Relaxed structures: Ga2S3

Biaxial strain was applied to Ga2S3 in the (0001) plane. Positive strain is tensile. The atoms and the rest of the lattice relaxed, so that the only stress is the imposed one.

Ga2S3 (R-3c), +1.2% biaxial strain in the (0001) plane, relaxed in PBE (VASP):
{"group": "R-3c", "cell": {"a": 6.283, "c": 16.689}, "sites": [["Ga", "12c", 0, 0, 0.1448], ["S", "18e", 0, 0.3006, 0.25]]}

Ga2S3 (R-3c), +2.4% biaxial strain in the (0001) plane, relaxed in PBE (VASP):
{"group": "R-3c", "cell": {"a": 6.357, "c": 16.565}, "sites": [["Ga", "12c", 0, 0, 0.1446], ["S", "18e", 0, 0.3004, 0.25]]}

Ga2S3 (R-3c), +3.6% biaxial strain in the (0001) plane, relaxed in PBE (VASP):
{"group": "R-3c", "cell": {"a": 6.432, "c": 16.45}, "sites": [["Ga", "12c", 0, 0, 0.1445], ["S", "18e", 0, 0.3004, 0.25]]}

Ga2S3 (R-3c), +3.6% biaxial strain in the (0001) plane, other dimensions held, relaxed in PBE (VASP):
{"group": "R-3c", "cell": {"a": 6.432, "c": 16.816}, "sites": [["Ga", "12c", 0, 0, 0.1451], ["S", "18e", 0, 0.3001, 0.25]]}
